Relaxed structures: CsCl

One point defect at a time was put into CsCl: Cs vacancy; F interstitial. The perfect cell has 32 atoms. Its lattice was held, and the atoms relaxed.

CsCl (Pm-3m), relaxed in r2SCAN:
{"group": "Pm-3m", "cell": {"a": 4.14}, "sites": [["Cl", "1b", 0.5, 0.5, 0.5], ["Cs", "1a", 0, 0, 0]]}

CsCl (Pm-3m), relaxed in r2SCAN+rVV10:
{"group": "Pm-3m", "cell": {"a": 4.085}, "sites": [["Cl", "1b", 0.5, 0.5, 0.5], ["Cs", "1a", 0, 0, 0]]}

A neutral Cs vacancy in CsCl (Pm-3m), 32-atom cell, spin-polarized, relaxed in r2SCAN:
{"group": "Fm-3m", "cell": {"a": 16.561}, "sites": [["Cl", "32f", 0.1245, 0.1245, 0.3755], ["Cl", "32f", 0.1292, 0.1292, 0.1292], ["Cs", "4b", 0, 0, 0.5], ["Cs", "8c", 0.25, 0.25, 0.25], ["Cs", "24d", 0, 0.25, 0.25], ["Cs", "24e", 0, 0, 0.2363]]}

A neutral Cs vacancy in CsCl (Pm-3m), 32-atom cell, spin-polarized, relaxed in r2SCAN+rVV10:
{"group": "Fm-3m", "cell": {"a": 16.34}, "sites": [["Cl", "32f", 0.1245, 0.1245, 0.3755], ["Cl", "32f", 0.1287, 0.1287, 0.1287], ["Cs", "4b", 0, 0, 0.5], ["Cs", "8c", 0.25, 0.25, 0.25], ["Cs", "24d", 0, 0.25, 0.25], ["Cs", "24e", 0, 0, 0.238]]}

A neutral F interstitial in CsCl (Pm-3m), 32-atom cell, spin-polarized, relaxed in r2SCAN:
{"group": "Fmm2", "cell": {"a": 16.561, "b": 16.561, "c": 16.561}, "sites": [["Cl", "8c", 0, 0.1238, 0.4981], ["Cl", "8c", 0, 0.1251, 0.749], ["Cl", "8c", 0, 0.1251, 0.2472], ["Cl", "8c", 0, 0.1486, 0.9982], ["Cl", "16e", 0.2491, 0.1251, 0.9981], ["Cl", "16e", 0.25, 0.1243, 0.2481], ["Cs", "8d", 0.125, 0, 0.1231], ["Cs", "8d", 0.125, 0, 0.8731], ["Cs", "8d", 0.1251, 0, 0.373], ["Cs", "8d", 0.1251, 0, 0.6232], ["Cs", "16e", 0.1271, 0.2469, 0.371], ["Cs", "16e", 0.1271, 0.2468, 0.6252], ["F", "4a", 0, 0, 0.998]]}

A neutral F interstitial in CsCl (Pm-3m), 32-atom cell, spin-polarized, relaxed in r2SCAN+rVV10:
{"group": "Fmm2", "cell": {"a": 16.34, "b": 16.34, "c": 16.34}, "sites": [["Cl", "8c", 0, 0.124, 0.4981], ["Cl", "8c", 0, 0.1251, 0.7491], ["Cl", "8c", 0, 0.1251, 0.2471], ["Cl", "8c", 0, 0.1488, 0.9982], ["Cl", "16e", 0.249, 0.1251, 0.9981], ["Cl", "16e", 0.25, 0.1241, 0.7481], ["Cs", "8d", 0.125, 0, 0.6231], ["Cs", "8d", 0.125, 0, 0.3731], ["Cs", "8d", 0.1252, 0, 0.1233], ["Cs", "8d", 0.1253, 0, 0.8729], ["Cs", "16e", 0.1272, 0.2469, 0.3709], ["Cs", "16e", 0.1272, 0.2469, 0.6253], ["F", "4a", 0, 0, 0.998]]}
